Relaxed structures: W2Mo2S3Te5

Biaxial strain was applied to W2Mo2S3Te5 in the (001) plane. Positive strain is tensile. Indices refer to the conventional cell of the ordered crystal (Pm). The atoms and the rest of the lattice relaxed, so that the only stress is the imposed one.

W2Mo2S3Te5 (Pm), -1.2% biaxial strain in the (001) plane, relaxed in rev-vdW-DF2 (VASP):
{"group": "Pm", "cell": {"a": 5.791, "b": 3.347, "c": 13.662, "beta": 90.07}, "sites": [["Mo", "1a", 0.3319, 0, 0.7439], ["Mo", "1a", 0.6595, 0, 0.2611], ["S", "1a", 0.3305, 0, 0.3737], ["S", "1a", 0.3322, 0, 0.1498], ["S", "1b", 0.836, 0.5, 0.3682], ["Te", "1a", 0.6652, 0, 0.8822], ["Te", "1a", 0.6662, 0, 0.6055], ["Te", "1b", 0.1673, 0.5, 0.6049], ["Te", "1b", 0.17, 0.5, 0.8836], ["Te", "1b", 0.8323, 0.5, 0.1215], ["W", "1b", 0.1733, 0.5, 0.2611], ["W", "1b", 0.8356, 0.5, 0.7445]]}

W2Mo2S3Te5 (Pm), -2.4% biaxial strain in the (001) plane, relaxed in rev-vdW-DF2 (VASP):
{"group": "Pm", "cell": {"a": 5.72, "b": 3.307, "c": 13.747, "beta": 90.07}, "sites": [["Mo", "1a", 0.3319, 0, 0.7438], ["Mo", "1a", 0.6603, 0, 0.2613], ["S", "1a", 0.331, 0, 0.3739], ["S", "1a", 0.3323, 0, 0.1499], ["S", "1b", 0.8355, 0.5, 0.3688], ["Te", "1a", 0.6652, 0, 0.8824], ["Te", "1a", 0.6661, 0, 0.605], ["Te", "1b", 0.1674, 0.5, 0.6043], ["Te", "1b", 0.17, 0.5, 0.8838], ["Te", "1b", 0.8322, 0.5, 0.1212], ["W", "1b", 0.1725, 0.5, 0.2613], ["W", "1b", 0.8356, 0.5, 0.7443]]}

W2Mo2S3Te5 (Pm), -3.6% biaxial strain in the (001) plane, relaxed in rev-vdW-DF2 (VASP):
{"group": "Pm", "cell": {"a": 5.65, "b": 3.266, "c": 13.833, "beta": 90.11}, "sites": [["Mo", "1a", 0.332, 0, 0.7437], ["Mo", "1a", 0.661, 0, 0.2614], ["S", "1a", 0.3314, 0, 0.3742], ["S", "1a", 0.3321, 0, 0.1498], ["S", "1b", 0.8351, 0.5, 0.3695], ["Te", "1a", 0.6656, 0, 0.8827], ["Te", "1a", 0.6659, 0, 0.6044], ["Te", "1b", 0.1675, 0.5, 0.6038], ["Te", "1b", 0.1703, 0.5, 0.8842], ["Te", "1b", 0.8317, 0.5, 0.1208], ["W", "1b", 0.1715, 0.5, 0.2614], ["W", "1b", 0.8358, 0.5, 0.7441]]}

W2Mo2S3Te5 (Pm), -3.6% biaxial strain in the (001) plane, other dimensions held, relaxed in rev-vdW-DF2 (VASP):
{"group": "Pm", "cell": {"a": 5.65, "b": 3.266, "c": 13.58, "beta": 90.05}, "sites": [["Mo", "1a", 0.3317, 0, 0.7438], ["Mo", "1a", 0.6607, 0, 0.2613], ["S", "1a", 0.331, 0, 0.3759], ["S", "1a", 0.3325, 0, 0.1475], ["S", "1b", 0.835, 0.5, 0.3712], ["Te", "1a", 0.6649, 0, 0.885], ["Te", "1a", 0.6663, 0, 0.6024], ["Te", "1b", 0.1677, 0.5, 0.6016], ["Te", "1b", 0.1704, 0.5, 0.8869], ["Te", "1b", 0.8318, 0.5, 0.1186], ["W", "1b", 0.1718, 0.5, 0.2612], ["W", "1b", 0.8362, 0.5, 0.7444]]}
